Relaxed structures: TiZrCN

One point defect at a time was put into TiZrCN: N vacancy; Ti vacancy. The perfect cell has 32 atoms. Its lattice was held, and the atoms relaxed.

A neutral N vacancy in TiZrCN (P4/mmm), 32-atom cell, relaxed in r2SCAN (VASP):
{"group": "I4/mmm", "cell": {"a": 9.067, "c": 8.87}, "sites": [["C", "16n", 0, 0.2491, 0.2459], ["N", "2b", 0, 0, 0.5], ["N", "4c", 0, 0.5, 0], ["N", "8h", 0.2476, 0.2476, 0.5], ["Ti", "8i", 0, 0.2687, 0], ["Ti", "8j", 0, 0.2515, 0.5], ["Zr", "4d", 0, 0.5, 0.25], ["Zr", "4e", 0, 0, 0.2566], ["Zr", "8f", 0.25, 0.25, 0.25]]}

A neutral N vacancy in TiZrCN (P4/mmm), 32-atom cell, relaxed in PBEsol (VASP):
{"group": "I4/mmm", "cell": {"a": 8.989, "c": 8.811}, "sites": [["C", "16n", 0, 0.249, 0.246], ["N", "2b", 0, 0, 0.5], ["N", "4c", 0, 0.5, 0], ["N", "8h", 0.2484, 0.2484, 0.5], ["Ti", "8i", 0, 0.2691, 0], ["Ti", "8j", 0, 0.2516, 0.5], ["Zr", "4d", 0, 0.5, 0.25], ["Zr", "4e", 0, 0, 0.2568], ["Zr", "8f", 0.25, 0.25, 0.25]]}

A neutral Ti vacancy in TiZrCN (P4/mmm), 32-atom cell, relaxed in r2SCAN (VASP):
{"group": "I4/mmm", "cell": {"a": 9.067, "c": 8.87}, "sites": [["C", "4d", 0, 0.5, 0.25], ["C", "4e", 0, 0, 0.2667], ["C", "8f", 0.25, 0.25, 0.25], ["N", "8i", 0, 0.2732, 0], ["N", "8j", 0, 0.2514, 0.5], ["Ti", "2b", 0, 0, 0.5], ["Ti", "4c", 0, 0.5, 0], ["Ti", "8h", 0.2449, 0.2449, 0.5], ["Zr", "16n", 0, 0.2471, 0.2432]]}

A neutral Ti vacancy in TiZrCN (P4/mmm), 32-atom cell, relaxed in PBEsol (VASP):
{"group": "I4/mmm", "cell": {"a": 8.989, "c": 8.811}, "sites": [["C", "4d", 0, 0.5, 0.25], ["C", "4e", 0, 0, 0.2665], ["C", "8f", 0.25, 0.25, 0.25], ["N", "8i", 0, 0.271, 0], ["N", "8j", 0, 0.2519, 0.5], ["Ti", "2b", 0, 0, 0.5], ["Ti", "4c", 0, 0.5, 0], ["Ti", "8h", 0.2472, 0.2472, 0.5], ["Zr", "16n", 0, 0.2475, 0.2448]]}
